Relaxed structures: Ba2LuSbO6

In Ba2LuSbO6, every Sb atom was replaced by P or As. Each began in the structure of Ba2LuSbO6, and the atoms and the lattice relaxed within its symmetry.

Ba2LuSbO6 (Fm-3m), relaxed in r2SCAN (VASP):
{"group": "Fm-3m", "cell": {"a": 8.374}, "sites": [["Ba", "8c", 0.25, 0.25, 0.25], ["Lu", "4a", 0, 0, 0], ["O", "24e", 0, 0, 0.262], ["Sb", "4b", 0, 0, 0.5]]}

Ba2LuSbO6 (Fm-3m), relaxed in PBEsol (VASP):
{"group": "Fm-3m", "cell": {"a": 8.341}, "sites": [["Ba", "8c", 0.25, 0.25, 0.25], ["Lu", "4a", 0, 0, 0], ["O", "24e", 0, 0, 0.2606], ["Sb", "4b", 0, 0, 0.5]]}

Ba2LuSbO6 (Fm-3m), relaxed in r2SCAN-L (VASP):
{"group": "Fm-3m", "cell": {"a": 8.38}, "sites": [["Ba", "8c", 0.25, 0.25, 0.25], ["Lu", "4a", 0, 0, 0], ["O", "24e", 0, 0, 0.2614], ["Sb", "4b", 0, 0, 0.5]]}

Ba2LuSbO6 (Fm-3m), relaxed in revTPSS (VASP):
{"group": "Fm-3m", "cell": {"a": 8.319}, "sites": [["Ba", "8c", 0.25, 0.25, 0.25], ["Lu", "4a", 0, 0, 0], ["O", "24e", 0, 0, 0.2605], ["Sb", "4b", 0, 0, 0.5]]}

Ba2LuPO6 (Fm-3m), relaxed in r2SCAN-L (VASP):
{"group": "Fm-3m", "cell": {"a": 7.977}, "sites": [["Ba", "8c", 0.25, 0.25, 0.25], ["Lu", "4a", 0, 0, 0], ["O", "24e", 0, 0, 0.279], ["P", "4b", 0, 0, 0.5]]}

Ba2LuAsO6 (Fm-3m), relaxed in PBEsol (VASP):
{"group": "Fm-3m", "cell": {"a": 8.112}, "sites": [["As", "4b", 0, 0, 0.5], ["Ba", "8c", 0.25, 0.25, 0.25], ["Lu", "4a", 0, 0, 0], ["O", "24e", 0, 0, 0.2694]]}

Ba2LuAsO6 (Fm-3m), relaxed in r2SCAN-L (VASP):
{"group": "Fm-3m", "cell": {"a": 8.158}, "sites": [["As", "4b", 0, 0, 0.5], ["Ba", "8c", 0.25, 0.25, 0.25], ["Lu", "4a", 0, 0, 0], ["O", "24e", 0, 0, 0.2699]]}

Ba2LuPO6 (Fm-3m), held on the lattice of Ba2LuSbO6, relaxed in r2SCAN (VASP):
{"group": "Fm-3m", "cell": {"a": 8.373}, "sites": [["Ba", "8c", 0.25, 0.25, 0.25], ["Lu", "4a", 0, 0, 0], ["O", "24e", 0, 0, 0.2822], ["P", "4b", 0, 0, 0.5]]}

Ba2LuPO6 (Fm-3m), held on the lattice of Ba2LuSbO6, relaxed in PBEsol (VASP):
{"group": "Fm-3m", "cell": {"a": 8.341}, "sites": [["Ba", "8c", 0.25, 0.25, 0.25], ["Lu", "4a", 0, 0, 0], ["O", "24e", 0, 0, 0.2813], ["P", "4b", 0, 0, 0.5]]}

Ba2LuPO6 (Fm-3m), held on the lattice of Ba2LuSbO6, relaxed in r2SCAN-L (VASP):
{"group": "Fm-3m", "cell": {"a": 8.38}, "sites": [["Ba", "8c", 0.25, 0.25, 0.25], ["Lu", "4a", 0, 0, 0], ["O", "24e", 0, 0, 0.281], ["P", "4b", 0, 0, 0.5]]}
